Relaxed structures: Rb2NiBr5

In Rb2NiBr5, one Rb atom in 8 was replaced by Cs or Ba. All runs used one cell of 32 atoms, in which the atoms and the lattice relaxed.

Rb2NiBr5 (I4mm), spin-polarized, relaxed in r2SCAN+rVV10:
{"group": "I4mm", "cell": {"a": 7.428, "c": 9.541}, "sites": [["Br", "2a", 0, 0, 0.0345], ["Br", "8c", 0.2242, 0.2242, 0.7465], ["Ni", "2a", 0, 0, 0.7802], ["Rb", "4b", 0, 0.5, 0.4986]]}

Cs substituting for Rb in Rb2NiBr5 (I4mm), 1 in 8, spin-polarized, relaxed in r2SCAN:
{"group": "Fmm2", "cell": {"a": 15.05, "b": 15.139, "c": 19.574}, "sites": [["Br", "8c", 0, 0.2495, 0.7361], ["Br", "8d", 0.2461, 0, 0.4839], ["Br", "16e", 0.1109, 0.1437, 0.38], ["Br", "16e", 0.1112, 0.1366, 0.8758], ["Br", "16e", 0.1385, 0.1101, 0.627], ["Br", "16e", 0.1405, 0.1109, 0.123], ["Cs", "4a", 0, 0, 0.2516], ["Ni", "8c", 0, 0.2468, 0.8609], ["Ni", "8d", 0.2487, 0, 0.6084], ["Rb", "4a", 0, 0, 0.5005], ["Rb", "4a", 0, 0, 0.7503], ["Rb", "4a", 0, 0, 0.9989], ["Rb", "8b", 0.25, 0.25, 0.0004], ["Rb", "8b", 0.25, 0.25, 0.25]]}

Cs substituting for Rb in Rb2NiBr5 (I4mm), 1 in 8, spin-polarized, relaxed in PBEsol:
{"group": "Fmm2", "cell": {"a": 14.835, "b": 14.907, "c": 19.092}, "sites": [["Br", "8c", 0, 0.2497, 0.7345], ["Br", "8d", 0.2464, 0, 0.4825], ["Br", "16e", 0.1111, 0.1428, 0.3798], ["Br", "16e", 0.1114, 0.1368, 0.8759], ["Br", "16e", 0.1382, 0.1105, 0.6271], ["Br", "16e", 0.1403, 0.1112, 0.1233], ["Cs", "4a", 0, 0, 0.2517], ["Ni", "8c", 0, 0.2473, 0.8612], ["Ni", "8d", 0.2487, 0, 0.6091], ["Rb", "4a", 0, 0, 0.5011], ["Rb", "4a", 0, 0, 0.7507], ["Rb", "4a", 0, 0, 0.9993], ["Rb", "8b", 0.25, 0.25, 0.0007], ["Rb", "8b", 0.25, 0.25, 0.2504]]}

Cs substituting for Rb in Rb2NiBr5 (I4mm), 1 in 8, spin-polarized, relaxed in r2SCAN+rVV10:
{"group": "Fmm2", "cell": {"a": 14.829, "b": 14.92, "c": 19.254}, "sites": [["Br", "8c", 0, 0.2496, 0.7346], ["Br", "8d", 0.2468, 0, 0.4826], ["Br", "16e", 0.1123, 0.1422, 0.3802], ["Br", "16e", 0.1127, 0.1354, 0.8758], ["Br", "16e", 0.1372, 0.1116, 0.6271], ["Br", "16e", 0.1389, 0.1125, 0.1232], ["Cs", "4a", 0, 0, 0.252], ["Ni", "8c", 0, 0.2469, 0.8609], ["Ni", "8d", 0.2489, 0, 0.6086], ["Rb", "4a", 0, 0, 0.5009], ["Rb", "4a", 0, 0, 0.7506], ["Rb", "4a", 0, 0, 0.9994], ["Rb", "8b", 0.25, 0.25, 0.0009], ["Rb", "8b", 0.25, 0.25, 0.2504]]}

Cs substituting for Rb in Rb2NiBr5 (I4mm), 1 in 8, spin-polarized, relaxed in HSE06:
{"group": "Fmm2", "cell": {"a": 15.223, "b": 15.314, "c": 19.916}, "sites": [["Br", "8c", 0, 0.2496, 0.7372], ["Br", "8d", 0.2451, 0, 0.485], ["Br", "16e", 0.1095, 0.145, 0.3798], ["Br", "16e", 0.1098, 0.1378, 0.876], ["Br", "16e", 0.1398, 0.1087, 0.6274], ["Br", "16e", 0.142, 0.1095, 0.1228], ["Cs", "4a", 0, 0, 0.2511], ["Ni", "8c", 0, 0.2467, 0.8604], ["Ni", "8d", 0.2485, 0, 0.608], ["Rb", "4a", 0, 0, 0.5002], ["Rb", "4a", 0, 0, 0.7501], ["Rb", "4a", 0, 0, 0.9985], ["Rb", "8b", 0.25, 0.25, 0.2494], ["Rb", "8b", 0.25, 0.25, 0.4999]]}

Ba substituting for Rb in Rb2NiBr5 (I4mm), 1 in 8, spin-polarized, relaxed in r2SCAN:
{"group": "Fmm2", "cell": {"a": 14.893, "b": 15.232, "c": 19.44}, "sites": [["Ba", "4a", 0, 0, 0.2497], ["Br", "8c", 0, 0.2414, 0.5092], ["Br", "8d", 0.2461, 0, 0.2707], ["Br", "16e", 0.1103, 0.1379, 0.3641], ["Br", "16e", 0.1121, 0.1418, 0.872], ["Br", "16e", 0.1241, 0.1123, 0.1342], ["Br", "16e", 0.1454, 0.1121, 0.6238], ["Ni", "8c", 0, 0.2481, 0.3848], ["Ni", "8d", 0.2421, 0, 0.1462], ["Rb", "4a", 0, 0, 0.5055], ["Rb", "4a", 0, 0, 0.7466], ["Rb", "4a", 0, 0, 0.9991], ["Rb", "8b", 0.25, 0.25, 0.0024], ["Rb", "8b", 0.25, 0.25, 0.2461]]}

Ba substituting for Rb in Rb2NiBr5 (I4mm), 1 in 8, spin-polarized, relaxed in PBEsol (doubtful):
{"group": "Fmm2", "cell": {"a": 14.582, "b": 14.851, "c": 18.988}, "sites": [["Ba", "4a", 0, 0, 0.2517], ["Br", "8c", 0, 0.2418, 0.5154], ["Br", "8d", 0.2438, 0, 0.2703], ["Br", "16e", 0.1111, 0.1362, 0.3663], ["Br", "16e", 0.1133, 0.1403, 0.8738], ["Br", "16e", 0.1272, 0.1116, 0.1309], ["Br", "16e", 0.1453, 0.1104, 0.6223], ["Ni", "8c", 0, 0.2481, 0.3869], ["Ni", "8d", 0.2422, 0, 0.1418], ["Rb", "4a", 0, 0, 0.5014], ["Rb", "4a", 0, 0, 0.7495], ["Rb", "4a", 0, 0, 0.9965], ["Rb", "8b", 0.25, 0.25, 0.2481], ["Rb", "8b", 0.25, 0.25, 0.4994]]}

Ba substituting for Rb in Rb2NiBr5 (I4mm), 1 in 8, spin-polarized, relaxed in r2SCAN+rVV10:
{"group": "Fmm2", "cell": {"a": 14.699, "b": 14.993, "c": 19.15}, "sites": [["Ba", "4a", 0, 0, 0.2498], ["Br", "8c", 0, 0.2439, 0.5109], ["Br", "8d", 0.247, 0, 0.2711], ["Br", "16e", 0.1117, 0.137, 0.3657], ["Br", "16e", 0.1133, 0.1396, 0.8716], ["Br", "16e", 0.1246, 0.1139, 0.1333], ["Br", "16e", 0.1425, 0.1135, 0.6235], ["Ni", "8c", 0, 0.249, 0.3852], ["Ni", "8d", 0.2437, 0, 0.1452], ["Rb", "4a", 0, 0, 0.5038], ["Rb", "4a", 0, 0, 0.7462], ["Rb", "4a", 0, 0, 0.9989], ["Rb", "8b", 0.25, 0.25, 0.0018], ["Rb", "8b", 0.25, 0.25, 0.2463]]}

Ba substituting for Rb in Rb2NiBr5 (I4mm), 1 in 8, spin-polarized, relaxed in HSE06:
{"group": "Fmm2", "cell": {"a": 14.968, "b": 15.476, "c": 19.797}, "sites": [["Ba", "4a", 0, 0, 0.2499], ["Br", "8c", 0, 0.2363, 0.5068], ["Br", "8d", 0.2423, 0, 0.271], ["Br", "16e", 0.109, 0.1396, 0.3607], ["Br", "16e", 0.1117, 0.1436, 0.8729], ["Br", "16e", 0.1208, 0.1111, 0.1352], ["Br", "16e", 0.1493, 0.1114, 0.6244], ["Ni", "8c", 0, 0.2476, 0.3843], ["Ni", "8d", 0.2391, 0, 0.1478], ["Rb", "4a", 0, 0, 0.5095], ["Rb", "4a", 0, 0, 0.7475], ["Rb", "4a", 0, 0, 0.9992], ["Rb", "8b", 0.25, 0.25, 0.0035], ["Rb", "8b", 0.25, 0.25, 0.2452]]}
